Crystal record: AlInS3 (R3c)

AlInS3 was derived from Al2S3 (R-3c) by replacing 50% of the Al by In in an ordered pattern.

PBEsol: plane-wave DFT (our DFT code), gave the structure
HSE06@PBE: hybrid DFT (GPAW), at the PBEsol geometry
MACE-MPA-0: machine-learned potential, relaxed for itself

Computing times, on virtual CPUs of a shared Intel Xeon (Granite Rapids) server
Method | k-points | One run
PBEsol (our DFT code) | 6×6×6 | 73 s on 1 CPU
r2SCAN+rVV10 (our DFT code) | 6×6×6 | 55 s on 1 CPU
HSE06@PBE (GPAW) | 3×3×3 | not given
MACE-MPA-0 | n/a | under 1 s on 1 CPU
One run is the wall time to compute the 10-atom cell from scratch, at fixed geometry with those k-points, plus any analysis of its bands, orbitals and charges, which differs between methods.

The HSE06@PBE k-mesh misses a band edge, which was reached by a step of 0.17 eV along the PBEsol bands. The formation energy's elemental references include the S8 molecule.

The crystal is trigonal (R3c). Its primitive cell in extended XYZ format, in Å:
10
Lattice="3.1489 1.818 5.6045 -3.1489 1.818 5.6045 0 -3.636 5.6045" pbc="T T T"
In 0 0 14.45
In 0 0 6.043
Al 0 0 2.546
Al 0 0 10.953
S -1.261 -1.998 6.945
S -1.1 2.091 6.945
S 2.361 -0.093 6.945
S 0.788 -1.911 9.747
S -2.049 0.273 9.747
S 1.261 1.638 9.747

Al has 6 S at 2.39 to 2.48 Å; In has 6 S at 2.53 to 2.68 Å.

Band gap (eV): PBEsol gives 1.59, HSE06@PBE gives 2.64
Formation energy (eV/atom): PBEsol gives −0.828, MACE-MPA-0 gives −0.736
Volume per atom (Å³): PBEsol gives 19.25, MACE-MPA-0 gives 19.84
Mean static permittivity: PBEsol gives 18.0
Bulk modulus (GPa): PBEsol gives 88, MACE-MPA-0 gives 81
Harmonic-mean electron mass (m_e): PBEsol gives 0.141

In PBEsol the gap is indirect; the valence edge is mainly S p; the conduction edge is mainly S s, Al s and In s. r2SCAN+rVV10 in our DFT code disagrees on the formation energy, giving −1.042 eV/atom.

At 0 K, PBEsol finds no imaginary vibration at the zone centre. Its PBEsol energy of mixing from Al2S3 and In2S3 in the R-3c structure is +23 meV/atom.